Crystal record: Nb10Sn7 (P-31m)

This crystal was built from Nb10Ge7 (P-31m) by replacing Ge by Pb, then replacing Pb by Sn.

Method
r2SCAN: meta-GGA DFT (our DFT code), gave the structure
HSE06: hybrid DFT (our DFT code), relaxed for itself
PBEsol: plane-wave DFT (our DFT code), relaxed for itself
PET-OMat-S: machine-learned potential, relaxed for itself

Computing times, on virtual CPUs of a shared AMD EPYC server
Method | k-points | One run
r2SCAN (our DFT code) | 5×5×5 | 68 s on 1 CPU
PBEsol (our DFT code) | 5×5×5 | 34 s on 1 CPU
r2SCAN+SOC (our DFT code) | 5×5×5 | 61 s on 4 CPUs
TM (VASP) | 5×5×5 | not given
HSE06 (our DFT code) | 5×5×5 | 44 s on 12 CPUs
PET-OMat-S | n/a | under 1 s on 1 CPU
One run is the wall time to compute the 17-atom cell from scratch, at fixed geometry with those k-points, plus any analysis of its bands, orbitals and charges, which differs between methods.

HSE06 tends to make a metal's bands too wide and its moments too large, so a GGA is often nearer to measurement. The density of states is a broadened average over interpolated bands, and can be 20% or more from the value at the Fermi level itself.

Structure
data_Nb10Sn7
_symmetry_space_group_name_H-M 'P-31m'
_symmetry_Int_Tables_number 162
_cell_length_a 8.267
_cell_length_b 8.267
_cell_length_c 5.638
_cell_angle_alpha 90
_cell_angle_beta 90
_cell_angle_gamma 120
loop_
_atom_site_label
_atom_site_fract_x
_atom_site_fract_y
_atom_site_fract_z
Sn1 0 0 0
Sn2 0 0.6099 0.236
Nb1 0.3333 0.6667 0
Nb2 0.3333 0.6667 0.5
Nb3 0 0.2632 0.2894

Stability
At 0 K, PBEsol finds no imaginary vibration at the zone centre.

Properties
Property | r2SCAN | HSE06 | PBEsol | PET-OMat-S
Formation energy (eV/atom) | −0.127 | −0.174 | −0.150 | −0.082
Volume per atom (Å³) | 19.63 | 19.45 | 19.18 | 19.94
Bulk modulus (GPa) | 154 | 128 | 159 | 144
Density of states within 0.4 eV of E_F (states/eV per atom) | 0.61 | 0.46 | 0.65 | n/a
Shear modulus (GPa) | 56 | 58 | 62 | 61
Debye temperature from elasticity (K) | 314 | 317 | 329 | 326
Highest phonon at Γ (cm⁻¹) | n/a | 274 | 263 | 247

It has no band gap in r2SCAN, and the states at the Fermi level are mainly Nb d. It has none in HSE06 either.